Magnetic moments of Er2HoMn11C4 (Cmmm)

The starting structure is that of Ho3Co11B4 (P6/mmm), with the Ho on one of its sites replaced by Er, Co replaced by Mn, and B replaced by C.

Method
VASP relaxed the atoms and the lattice in PBE, with PBE PAW potentials (C, Mn_pv, Ho_3, Er_3), a 520 eV cutoff, Gaussian smearing of 0.1 eV and 6×6×3 k-points along the computed cell's own vectors. The spins are collinear and spin–orbit coupling is left out, so no moment has an orbital part. An atom's moment is the part within a sphere round it, so the atoms' moments needn't add up to the cell's. In a test, such moments on V to Ni lay typically 0.2 to 0.4 μB from measured ordered moments. In a test, a search of spin orders like the one below ended with antiparallel spins for three in four known antiferromagnets, and with parallel ones for seven in eight ferromagnets.

Computing times, on virtual CPUs of a shared Intel Xeon server
Method | k-points | Work | Runs | Total CPU time
PBE (VASP) | 6×6×3 | 1 cell of 18 atoms, relaxed | 8 | 3.9 h
A total includes any relaxation, mostly from another method's geometry, and further runs for band edges, spin states, other properties or references, whose cells and meshes can differ.

The 4f electrons of Ho are frozen in the core, as in Ho³⁺, so no computed moment includes theirs. By Hund's rules the free ion has 10 μB, from spin and orbit together, and a crystal's field can lower that. The 4f electrons of Er are frozen in the core, as in Er³⁺, so no computed moment includes theirs. By Hund's rules the free ion has 9 μB, from spin and orbit together, and a crystal's field can lower that. The PBE formation energy is against the pure elements, each relaxed by the same method, and has no fitted corrections. In a test on known compounds, such values lay typically 0.05 eV per atom from measured enthalpies, and over 0.18 in one case of ten. It doesn't show whether the crystal is stable against other compounds.

Structure
The crystal is orthorhombic (Cmmm). Its 18-atom cell in POSCAR format:
Er2HoMn11C4
1.0
5.1283 -0.0193 0
-2.5809 4.4702 0
0 0 9.5913
C Mn Ho Er
4 11 1 2
Direct
0.6614 0.3307 0.6474
0.3386 0.6693 0.6474
0.3386 0.6693 0.3526
0.6614 0.3307 0.3526
0.6837 0.3419 0
0.3163 0.6581 0
0.5 0.5 0.5
0.5 0 0.5
0 0.5 0.5
0.5 0.5 0.7928
0.5 0 0.7928
0 0.5 0.788
0.5 0.5 0.2072
0.5 0 0.2072
0 0.5 0.212
0 0 0
0 0 0.6555
0 0 0.3445

Spin moments in μB, without the 4f electrons of Ho and Er, in the same order of atoms:
PBE: 0.02 0.02 0.02 0.02 2.22 2.22 1.10 1.10 −1.92 −1.85 −1.85 1.26 −1.85 −1.85 1.26 0.11 0.00 0.00

Results
Property | Method and value
Net spin moment of the 18-atom cell, without the 4f electrons of Ho and Er | PBE gives 0.00 μB
Formation energy | PBE gives −0.074 eV/atom
Volume | PBE gives 12.19 Å³ per atom

In PBE the state given has antiparallel spins that cancel, and no gap or one of under 0.1 eV. Its spins started with sizes of 4 μB on Mn. The crystal was first relaxed from a start with parallel spins, and two other patterns of signs were then tried at that geometry. The lower lay 24 meV per atom of Mn below the first state, so it was relaxed in its turn and is the one given. The first had parallel spins, with a net moment of 14.83 μB for this cell. An order that wasn't tried may lie lower. The relaxation kept the symmetry of the atoms and their starting spins. Any distortions of under 0.02 Å were then averaged out. The crystal started in the space group P6/mmm and ended in Cmmm. That change may belong to this one state at 0 K, and need not be seen in a sample.